Computed properties of Hf2TiNb2N5 (R3m)

Hf2TiNb2N5 was built from Hf2ZrNb2N5 (R3m; itself made from HfN by substitution) by replacing Zr by Ti.

Method
VASP relaxed the cell in PBEsol, with PBE PAW potentials (N, Ti_sv, Nb_sv, Hf_pv), a 520 eV cutoff, Gaussian smearing of 0.1 eV. A copy was also relaxed with the machine-learned potential PET-OMat-S.

Computing times, on virtual CPUs of a shared server
Method | k-points | One run
PBEsol (VASP) | 12×12×12 | 2.6 min on 8 CPUs
r2SCAN (VASP) | 12×12×12 | 6.6 min on 8 CPUs
PET-OMat-S | n/a | under 1 s on 1 CPU
One run is the wall time to compute the 10-atom cell from scratch, at fixed geometry with those k-points, plus any analysis of its bands, orbitals and charges, which differs between methods.

A machine-learned potential finds that this structure, once disturbed, distorts and gains at least 6 meV per atom. In a related crystal, the density of states at E_F still moved on a denser k-mesh. The density of states is a broadened average over interpolated bands, and can be 20% or more from the value at the Fermi level itself.

Structure
data_Hf2TiNb2N5
_symmetry_space_group_name_H-M 'R3m'
_symmetry_Int_Tables_number 160
_cell_length_a 3.107
_cell_length_b 3.107
_cell_length_c 38.077
_cell_angle_alpha 90
_cell_angle_beta 90
_cell_angle_gamma 120
loop_
_atom_site_label
_atom_site_fract_x
_atom_site_fract_y
_atom_site_fract_z
N1 0 0 0.3023
N2 0 0 0.9017
N3 0 0 0.4991
N4 0 0 0.099
N5 0 0 0.6975
Ti1 0 0 0.0014
Nb1 0 0 0.2005
Nb2 0 0 0.3977
Hf1 0 0 0.6015
Hf2 0 0 0.7994

Properties
Method | Formation energy (eV/atom) | Volume per atom (Å³) | Bulk modulus (GPa) | Density of states at E_F (states/eV per atom)
PBEsol | −1.675 | 10.61 | n/a | 0.35
PET-OMat-S | −1.470 | 11.05 | 262 | n/a

It has no band gap in PBEsol, and the states at the Fermi level are mainly Nb d and Ti d.

Stability
At 0 K, PET-OMat-S finds it unstable, with imaginary vibration in a supercell of 40 atoms (down to 165i cm⁻¹).